Relaxed structures: Ti2Pd

In Ti2Pd, a fraction x of the Ti atoms was replaced by V. Every composition used one cell of 9 atoms with 6 of these sites, and the atoms and the lattice relaxed.

Ti2Pd (Fmmm), relaxed in r2SCAN:
{"group": "Fmmm", "cell": {"a": 4.384, "b": 4.386, "c": 9.938}, "sites": [["Pd", "4a", 0, 0, 0], ["Ti", "8i", 0, 0, 0.3358]]}

Ti2Pd (Fmmm), relaxed in PBEsol:
{"group": "Fmmm", "cell": {"a": 4.363, "b": 4.366, "c": 9.795}, "sites": [["Pd", "4a", 0, 0, 0], ["Ti", "8i", 0, 0, 0.3357]]}

Ti5VPd3 (Fmm2), relaxed in PBEsol:
{"group": "Fmm2", "cell": {"a": 4.336, "b": 13.02, "c": 9.713}, "sites": [["Pd", "4a", 0, 0, 0.0019], ["Pd", "8c", 0, 0.1637, 0.5006], ["Ti", "4a", 0, 0, 0.3335], ["Ti", "8c", 0, 0.1661, 0.8336], ["Ti", "8c", 0, 0.1663, 0.1618], ["V", "4a", 0, 0, 0.6726]]}

Ti2V4Pd3 (Fmm2), relaxed in PBEsol:
{"group": "Fmm2", "cell": {"a": 4.34, "b": 13.022, "c": 9.091}, "sites": [["Pd", "4a", 0, 0, 0.6646], ["Pd", "8c", 0, 0.1576, 0.1696], ["Ti", "8c", 0, 0.1681, 0.4993], ["V", "4a", 0, 0, 0.3415], ["V", "4a", 0, 0, 0.9788], ["V", "8c", 0, 0.1649, 0.8387]]}

TiV5Pd3 (Fmm2), relaxed in PBEsol:
{"group": "Fmm2", "cell": {"a": 4.321, "b": 12.931, "c": 9.003}, "sites": [["Pd", "4a", 0, 0, 0.0066], ["Pd", "8c", 0, 0.1715, 0.4973], ["Ti", "4a", 0, 0, 0.3362], ["V", "4a", 0, 0, 0.6777], ["V", "8c", 0, 0.1645, 0.8168], ["V", "8c", 0, 0.1698, 0.1757]]}

V2Pd (Fmmm), relaxed in r2SCAN:
{"group": "Fmmm", "cell": {"a": 4.299, "b": 4.302, "c": 9.046}, "sites": [["Pd", "4a", 0, 0, 0], ["V", "8i", 0, 0, 0.3209]]}

V2Pd (Fmmm), relaxed in PBEsol:
{"group": "Fmmm", "cell": {"a": 4.29, "b": 4.294, "c": 8.907}, "sites": [["Pd", "4a", 0, 0, 0], ["V", "8i", 0, 0, 0.3207]]}
